Relaxed structures: FeTeS

Shear strain was applied to FeTeS between [001] and [100]. The strain is the decrease of the right angle between them, in hundredths of a radian. Indices refer to the conventional cell of the ordered crystal (Pmn21). Only the atoms relaxed in the strained cells.

FeTeS (Pmn21), +2.25% shear strain between [001] and [100], relaxed in PBEsol (GPAW):
{"group": "Pc", "cell": {"a": 3.614, "b": 4.773, "c": 6.744, "beta": 121.11}, "sites": [["Fe", "2a", 0.9955, 0.2198, 0.4965], ["S", "2a", 0.634, 0.0317, 0.1353], ["Te", "2a", 0.3705, 0.4681, 0.8683]]}

FeTeS (Pmn21), +4.5% shear strain between [001] and [100], relaxed in PBEsol (GPAW):
{"group": "Pc", "cell": {"a": 3.615, "b": 4.773, "c": 6.675, "beta": 120.17}, "sites": [["Fe", "2a", 0.9945, 0.2197, 0.4964], ["S", "2a", 0.6329, 0.0316, 0.1354], ["Te", "2a", 0.3725, 0.468, 0.8682]]}

FeTeS (Pmn21), +6.75% shear strain between [001] and [100], relaxed in PBEsol (GPAW):
{"group": "Pc", "cell": {"a": 3.616, "b": 4.773, "c": 6.607, "beta": 119.23}, "sites": [["Fe", "2a", 0.9935, 0.2196, 0.4963], ["S", "2a", 0.632, 0.0316, 0.1357], ["Te", "2a", 0.3745, 0.4679, 0.868]]}
